Relaxed structures: La2AsBi

In La2AsBi, every La atom was replaced by Sm or Lu. Each began in the structure of La2AsBi, and the atoms and the lattice relaxed within its symmetry.

La2AsBi (R-3m), relaxed in optB86b-vdW (VASP):
{"group": "R-3m", "cell": {"a": 4.488, "c": 22.278}, "sites": [["As", "3b", 0, 0, 0.5], ["Bi", "3a", 0, 0, 0], ["La", "6c", 0, 0, 0.2434]]}

La2AsBi (R-3m), relaxed in revTPSS (VASP):
{"group": "R-3m", "cell": {"a": 4.483, "c": 22.295}, "sites": [["As", "3b", 0, 0, 0.5], ["Bi", "3a", 0, 0, 0], ["La", "6c", 0, 0, 0.2433]]}

La2AsBi (R-3m), relaxed in MS-PBEl (VASP):
{"group": "R-3m", "cell": {"a": 4.506, "c": 22.389}, "sites": [["As", "3b", 0, 0, 0.5], ["Bi", "3a", 0, 0, 0], ["La", "6c", 0, 0, 0.2436]]}

La2AsBi (R-3m), relaxed in HISS+SOC (our DFT code):
{"group": "R-3m", "cell": {"a": 4.509, "c": 22.32}, "sites": [["As", "3b", 0, 0, 0.5], ["Bi", "3a", 0, 0, 0], ["La", "6c", 0, 0, 0.2437]]}

La2AsBi (R-3m), relaxed in optB88-vdW (SIESTA):
{"group": "R-3m", "cell": {"a": 4.517, "c": 22.421}, "sites": [["As", "3b", 0, 0, 0.5], ["Bi", "3a", 0, 0, 0], ["La", "6c", 0, 0, 0.2435]]}

Lu2AsBi (R-3m), relaxed in r2SCAN (our DFT code):
{"group": "R-3m", "cell": {"a": 4.167, "c": 20.814}, "sites": [["As", "3b", 0, 0, 0.5], ["Bi", "3a", 0, 0, 0], ["Lu", "6c", 0, 0, 0.2421]]}

Lu2AsBi (R-3m), relaxed in optB86b-vdW (VASP):
{"group": "R-3m", "cell": {"a": 4.145, "c": 20.807}, "sites": [["As", "3b", 0, 0, 0.5], ["Bi", "3a", 0, 0, 0], ["Lu", "6c", 0, 0, 0.2416]]}

Lu2AsBi (R-3m), relaxed in revTPSS (VASP):
{"group": "R-3m", "cell": {"a": 3.97, "c": 20.143}, "sites": [["As", "3b", 0, 0, 0.5], ["Bi", "3a", 0, 0, 0], ["Lu", "6c", 0, 0, 0.2413]]}

Lu2AsBi (R-3m), relaxed in MS-PBEl (VASP):
{"group": "R-3m", "cell": {"a": 4.139, "c": 20.753}, "sites": [["As", "3b", 0, 0, 0.5], ["Bi", "3a", 0, 0, 0], ["Lu", "6c", 0, 0, 0.2417]]}

Lu2AsBi (R-3m), relaxed in HSE06 (our DFT code):
{"group": "R-3m", "cell": {"a": 4.19, "c": 20.83}, "sites": [["As", "3b", 0, 0, 0.5], ["Bi", "3a", 0, 0, 0], ["Lu", "6c", 0, 0, 0.2426]]}

Lu2AsBi (R-3m), relaxed in HISS+SOC (our DFT code):
{"group": "R-3m", "cell": {"a": 4.172, "c": 20.775}, "sites": [["As", "3b", 0, 0, 0.5], ["Bi", "3a", 0, 0, 0], ["Lu", "6c", 0, 0, 0.2425]]}

Lu2AsBi (R-3m), relaxed in optB88-vdW (SIESTA):
{"group": "R-3m", "cell": {"a": 4.176, "c": 20.895}, "sites": [["As", "3b", 0, 0, 0.5], ["Bi", "3a", 0, 0, 0], ["Lu", "6c", 0, 0, 0.2418]]}

Lu2AsBi (R-3m), held on the lattice of La2AsBi, relaxed in r2SCAN (our DFT code):
{"group": "R-3m", "cell": {"a": 4.529, "c": 22.404}, "sites": [["As", "3b", 0, 0, 0.5], ["Bi", "3a", 0, 0, 0], ["Lu", "6c", 0, 0, 0.243]]}

Lu2AsBi (R-3m), held on the lattice of La2AsBi, relaxed in PBEsol (our DFT code):
{"group": "R-3m", "cell": {"a": 4.453, "c": 22.134}, "sites": [["As", "3b", 0, 0, 0.5], ["Bi", "3a", 0, 0, 0], ["Lu", "6c", 0, 0, 0.2419]]}

Lu2AsBi (R-3m), held on the lattice of La2AsBi, relaxed in optB86b-vdW (VASP):
{"group": "R-3m", "cell": {"a": 4.488, "c": 22.275}, "sites": [["As", "3b", 0, 0, 0.5], ["Bi", "3a", 0, 0, 0], ["Lu", "6c", 0, 0, 0.2422]]}

Lu2AsBi (R-3m), held on the lattice of La2AsBi, relaxed in revTPSS (VASP):
{"group": "R-3m", "cell": {"a": 4.484, "c": 22.291}, "sites": [["As", "3b", 0, 0, 0.5], ["Bi", "3a", 0, 0, 0], ["Lu", "6c", 0, 0, 0.2418]]}

Lu2AsBi (R-3m), held on the lattice of La2AsBi, relaxed in MS-PBEl (VASP):
{"group": "R-3m", "cell": {"a": 4.506, "c": 22.385}, "sites": [["As", "3b", 0, 0, 0.5], ["Bi", "3a", 0, 0, 0], ["Lu", "6c", 0, 0, 0.2424]]}

Lu2AsBi (R-3m), held on the lattice of La2AsBi, relaxed in HSE06 (our DFT code):
{"group": "R-3m", "cell": {"a": 4.513, "c": 22.32}, "sites": [["As", "3b", 0, 0, 0.5], ["Bi", "3a", 0, 0, 0], ["Lu", "6c", 0, 0, 0.2432]]}

Lu2AsBi (R-3m), held on the lattice of La2AsBi, relaxed in HISS+SOC (our DFT code):
{"group": "R-3m", "cell": {"a": 4.51, "c": 22.318}, "sites": [["As", "3b", 0, 0, 0.5], ["Bi", "3a", 0, 0, 0], ["Lu", "6c", 0, 0, 0.2433]]}
